ZrVSn (I4/mmm)

This crystal was built from HfNbSn (I4/mmm) by replacing Nb by V, then replacing Hf by Zr.

Method
Our DFT code relaxed the cell in r2SCAN, with our DFT code's soft PAW datasets, plane waves to 500 eV, Gaussian smearing of 0.1 eV. A copy was also relaxed with the hybrid HSE06 (our DFT code), PBEsol (our DFT code) and the hybrid HSEsol+SOC (our DFT code).

Computing times, on virtual CPUs of a shared AMD EPYC server
Method | k-points | One run
r2SCAN (our DFT code) | 9×9×9 | 54 s on 1 CPU
PBEsol (our DFT code) | 9×9×9 | 29 s on 1 CPU
MS1 (VASP) | 9×9×9 | not given
r2SCAN+SOC (our DFT code) | 9×9×9 | 51 s on 2 CPUs
HSEsol+SOC (our DFT code) | 7×7×7 | 1.9 min on 16 CPUs
HSE06 (our DFT code) | 7×7×7 | 50 s on 4 CPUs
RPA@r2SCAN (VASP) | n/a | not given
PBEsol+DMFT (w2dynamics) | 10×10×10 | not given
One run is the wall time to compute the 6-atom cell from scratch, at fixed geometry with those k-points, plus any analysis of its bands, orbitals and charges, which differs between methods. The RPA's time for a cell covers about twenty starts of its program, on the primitive cell and several k-meshes, which count as one run. DMFT's k-points and times are for primitive cells, which can have fewer atoms, and one run covers its bands and all the iterations of its loop.

HSE06 tends to make a metal's bands too wide and its moments too large, so a GGA is often nearer to measurement. HSEsol+SOC tends to make a metal's bands too wide and its moments too large, so a GGA is often nearer to measurement. HSEsol is HSE06's screened hybrid on PBEsol in place of PBE. The density of states is a broadened average over interpolated bands, and can be 20% or more from the value at the Fermi level itself.

Structure
The crystal is tetragonal (I4/mmm). Its primitive cell in POSCAR format:
ZrVSn
1.0
0 3.9371 0
3.9371 0 0
1.9686 1.9686 -7.581
V Sn Zr
2 2 2
Direct
0.5 0 0
0 0.5 0
0.3718 0.3718 0.2565
0.6282 0.6282 0.7435
0.1748 0.1748 0.6504
0.8252 0.8252 0.3496

Properties
Formation energy (eV/atom): r2SCAN gives −0.339, HSE06 gives −0.383, PBEsol gives −0.334
Volume per atom (Å³): r2SCAN gives 19.59, HSE06 gives 19.31, PBEsol gives 19.06, HSEsol+SOC gives 18.84
Bulk modulus (GPa): HSE06 gives 136, PBEsol gives 134
Density of states at E_F (states/eV per atom): r2SCAN gives 0.59, HSE06 gives 0.44, PBEsol gives 0.64, HSEsol+SOC gives 0.41
Shear modulus (GPa): PBEsol gives 50
Highest phonon at Γ (cm⁻¹): r2SCAN gives 272, HSE06 gives 284, PBEsol gives 268, HSEsol+SOC gives 289

It has no band gap in r2SCAN, and the states at the Fermi level are mainly V d and Zr d. It has none in HSEsol+SOC or HSE06 either. Dynamical mean-field theory (PBEsol+DMFT in w2dynamics; U = 4.9 eV and J = 0.64 eV on V d) describes the paramagnet at 600 K. Such results depend on U and J. The paramagnet is a Fermi liquid. It has a mass enhancement of 1.3 and no large unscreened d moment.

Stability
At 0 K, r2SCAN finds no imaginary vibration at the zone centre, though the machine-learned potential PET-OMat-S finds it unstable, with imaginary vibration in a supercell of 24 atoms (down to 38i cm⁻¹). The RPA's numerical error is about 5 meV per atom in a crystal with a clear gap and 15 in one without, or at times three times that, so it doesn't resolve smaller differences. In RPA@r2SCAN (VASP), at the r2SCAN geometry, this crystal's formation energy from the elements is −0.398 eV/atom.